Computed properties of ScTiCu4In2 (I4mm)

This crystal was built from ScTiCu4In2 (P4/mmm) by rearranging the Ti and In atoms into a pattern of space group I4mm.

Structure relaxed by r2SCAN in the program VASP. Also run on that structure: optPBE-vdW (VASP). Relaxed separately: PBEsol (Quantum ESPRESSO) and the machine-learned potential SevenNet-l3i5.

Computing times, on virtual CPUs of a shared Intel Xeon server
Method | k-points | One run
r2SCAN (VASP) | 6×6×6 | not given
r2SCAN (GPAW) | 6×6×6 | 7.5 min on 8 CPUs
PBEsol (Quantum ESPRESSO) | 6×6×6 | not given
optPBE-vdW (VASP) | 6×6×6 | not given
SevenNet-l3i5 | n/a | under 1 s on 1 CPU
One run is the wall time to compute the 16-atom cell from scratch, at fixed geometry with those k-points, plus any analysis of its bands, orbitals and charges, which differs between methods.

optPBE-vdW is a nonlocal van der Waals functional whose exchange was fitted to molecular dimers. The density of states is a broadened average over interpolated bands, and can be 20% or more from the value at the Fermi level itself.

Formation energy (eV/atom): r2SCAN gives −0.126, PBEsol gives −0.124, SevenNet-l3i5 gives −0.122
Volume per atom (Å³): r2SCAN gives 16.01, PBEsol gives 15.58, SevenNet-l3i5 gives 16.40
Density of states within 0.4 eV of E_F (states/eV per atom): r2SCAN gives 0.60, PBEsol gives 0.66, optPBE-vdW gives 0.68

It has no band gap in r2SCAN, and the states at the Fermi level are mainly Ti d and Cu d.

At 0 K, SevenNet-l3i5 finds a vibration that is very soft or unstable. In r2SCAN another ordering, of space group P4/mmm, lies 143 meV/atom lower.

data_ScTiCu4In2
_symmetry_space_group_name_H-M 'I4mm'
_symmetry_Int_Tables_number 107
_cell_length_a 6.406
_cell_length_b 6.406
_cell_length_c 12.489
_cell_angle_alpha 90
_cell_angle_beta 90
_cell_angle_gamma 90
loop_
_atom_site_label
_atom_site_fract_x
_atom_site_fract_y
_atom_site_fract_z
Sc1 0 0.5 0.0011
Ti1 0 0 0.2502
In1 0 0 0.7455
Cu1 0.2263 0.2263 0.1226
Cu2 0.2544 0.2544 0.3775
In2 0 0.5 0.2535
Ti2 0 0 0.9957
In3 0 0 0.4992